Crystal record: Ni3Pd3Ga2 (Pmmm)

This crystal was derived from Ni3Cu3Ga2 (Pmmm) by replacing Cu by Zn, then replacing Zn by Pd.

Method
PBEsol: plane-wave DFT, gave the structure
HSEsol: hybrid DFT, relaxed for itself
MACE-MPA-0: machine-learned potential, relaxed for itself

Computing times, on virtual CPUs of a shared AMD EPYC server
Method | k-points | One run
PBEsol | 9×9×5 | 71 s on 1 CPU
r2SCAN | 9×9×5 | 64 s on 1 CPU
HSEsol | 7×7×4 | 53 s on 8 CPUs
MACE-MPA-0 | n/a | under 1 s on 1 CPU
One run is the wall time to compute the 8-atom cell from scratch, at fixed geometry with those k-points, plus any analysis of its bands, orbitals and charges, which differs between methods.

A machine-learned potential finds that this structure, once disturbed, distorts and gains at least 11 meV per atom. HSEsol tends to make a metal's bands too wide and its moments too large, so a GGA is often nearer to measurement. HSEsol is HSE06's screened hybrid on PBEsol in place of PBE. The density of states is a broadened average over interpolated bands, and can be 20% or more from the value at the Fermi level itself. The spins were started parallel, and another order may lie lower.

Structure
Orthorhombic, Pmmm (No. 47), with a = 3.612 Å, b = 3.747 Å, c = 7.537 Å
Ni 1a (0, 0, 0), 1c (0, 0, 1/2), 1f (1/2, 1/2, 0)
Pd 1h (1/2, 1/2, 1/2), 2s (1/2, 0, 0.241)
Ga 2r (0, 1/2, 0.241)

Properties
Property | PBEsol | HSEsol | MACE-MPA-0
Formation energy (eV/atom) | −0.363 | n/a | −0.355
Spin moment per atom (μB) | 0.17 | 0.26 | n/a
Volume per atom (Å³) | 12.75 | n/a | 13.35
Bulk modulus (GPa) | 194 | n/a | 156
Density of states at E_F (states/eV per atom) | 0.92 | 0.19 | n/a
Shear modulus (GPa) | 65 | n/a | 63

It has no band gap in PBEsol, and the states at the Fermi level are mainly Ni d and Pd d. It has none in HSEsol either. The hybrid HSE06 in a DFT program has no result, as it relaxes the parent to another structure.

Stability
At 0 K, PBEsol finds no imaginary vibration at the zone centre, though MACE-MPA-0 finds it unstable, with imaginary vibration in a supercell of 32 atoms (down to 42i cm⁻¹).